Relaxed structures: InMnO3

One point defect at a time was put into InMnO3: O vacancy (4-fold site); O vacancy (3-fold site); Mn vacancy. The perfect cell has 30 atoms. Its lattice was held, and the atoms relaxed.

InMnO3 (P63/mmc), spin-polarized, not the ground state, relaxed in PBEsol (VASP):
{"group": "P6_3/mmc", "cell": {"a": 3.36, "c": 11.751}, "sites": [["In", "2a", 0, 0, 0], ["Mn", "2d", "1/3", "2/3", 0.75], ["O", "2b", 0, 0, 0.25], ["O", "4f", "1/3", "2/3", 0.5871]]}

A neutral O vacancy (4-fold site) in InMnO3 (P63/mmc), 30-atom cell, spin-polarized, not the ground state, relaxed in PBEsol (VASP):
{"group": "P31m", "cell": {"a": 5.819, "c": 11.751}, "sites": [["In", "3c", 0, 0.3244, 0.4958], ["In", "3c", 0, 0.3319, 0.999], ["Mn", "1a", 0, 0, 0.2552], ["Mn", "2b", "1/3", "2/3", 0.2519], ["Mn", "3c", 0, 0.6647, 0.7483], ["O", "1a", 0, 0, 0.0838], ["O", "2b", "1/3", "2/3", 0.0891], ["O", "2b", "1/3", "2/3", 0.4128], ["O", "3c", 0, 0.33, 0.2575], ["O", "3c", 0, 0.331, 0.7491], ["O", "3c", 0, 0.6607, 0.5857], ["O", "3c", 0, 0.6627, 0.9115]]}

A neutral O vacancy (3-fold site) in InMnO3 (P63/mmc), 30-atom cell, spin-polarized, not the ground state, relaxed in PBEsol (VASP):
{"group": "P-62m", "cell": {"a": 5.819, "c": 11.751}, "sites": [["In", "2e", 0, 0, 0.2583], ["In", "4h", "1/3", "2/3", 0.2467], ["Mn", "3f", 0, 0.6626, 0], ["Mn", "3g", 0, 0.3371, 0.5], ["O", "1b", 0, 0, 0.5], ["O", "2c", "1/3", "2/3", 0], ["O", "2d", "1/3", "2/3", 0.5], ["O", "6i", 0, 0.3386, 0.3371], ["O", "6i", 0, 0.6762, 0.1625]]}

A neutral Mn vacancy in InMnO3 (P63/mmc), 30-atom cell, spin-polarized, not the ground state, relaxed in PBEsol (VASP):
{"group": "P-62m", "cell": {"a": 5.819, "c": 11.751}, "sites": [["In", "6i", 0, 0.3267, 0.2463], ["Mn", "2c", "1/3", "2/3", 0], ["Mn", "3g", 0, 0.6587, 0.5], ["O", "2e", 0, 0, 0.172], ["O", "3f", 0, 0.4027, 0], ["O", "3g", 0, 0.3254, 0.5], ["O", "4h", "1/3", "2/3", 0.1623], ["O", "6i", 0, 0.6531, 0.3402]]}
